Relaxed structures: Ti3AlC

The amount of Pb in Ti3AlC was varied, by putting it in place of one Al atom in cells of 35 and 20 atoms. In each cell the atoms and the lattice relaxed.

Pb substituting for Al in Ti3AlC (Pm-3m), 14.3% Pb, relaxed in r2SCAN (VASP):
{"group": "R-3", "cell": {"a": 15.654, "c": 7.242}, "sites": [["Al", "18f", 0.0477, 0.2375, 0.6694], ["C", "3b", 0, 0, 0.5], ["C", "18f", 0.0476, 0.2378, 0.1664], ["Pb", "3a", 0, 0, 0], ["Ti", "9e", 0, 0.5, 0], ["Ti", "18f", 0.0252, 0.6218, 0.3272], ["Ti", "18f", 0.0259, 0.1219, 0.339], ["Ti", "18f", 0.0739, 0.8536, 0.9981]]}

Pb substituting for Al in Ti3AlC (Pm-3m), 14.3% Pb, relaxed in PBEsol (Quantum ESPRESSO):
{"group": "R-3", "cell": {"a": 15.532, "c": 7.188}, "sites": [["Al", "18f", 0.0477, 0.2376, 0.6692], ["C", "3b", 0, 0, 0.5], ["C", "18f", 0.0476, 0.2379, 0.1665], ["Pb", "3a", 0, 0, 0], ["Ti", "9e", 0, 0.5, 0], ["Ti", "18f", 0.025, 0.6214, 0.3282], ["Ti", "18f", 0.0255, 0.1215, 0.3385], ["Ti", "18f", 0.0736, 0.854, 0.9985]]}

Pb substituting for Al in Ti3AlC (Pm-3m), 25% Pb, relaxed in r2SCAN (VASP):
{"group": "Im-3m", "cell": {"a": 8.387}, "sites": [["Al", "6b", 0, 0, 0.5], ["C", "8c", 0.25, 0.25, 0.25], ["Pb", "2a", 0, 0, 0], ["Ti", "24h", 0, 0.2533, 0.2533]]}

Pb substituting for Al in Ti3AlC (Pm-3m), 25% Pb, relaxed in PBEsol (Quantum ESPRESSO):
{"group": "Im-3m", "cell": {"a": 8.321}, "sites": [["Al", "6b", 0, 0, 0.5], ["C", "8c", 0.25, 0.25, 0.25], ["Pb", "2a", 0, 0, 0], ["Ti", "24h", 0, 0.253, 0.253]]}
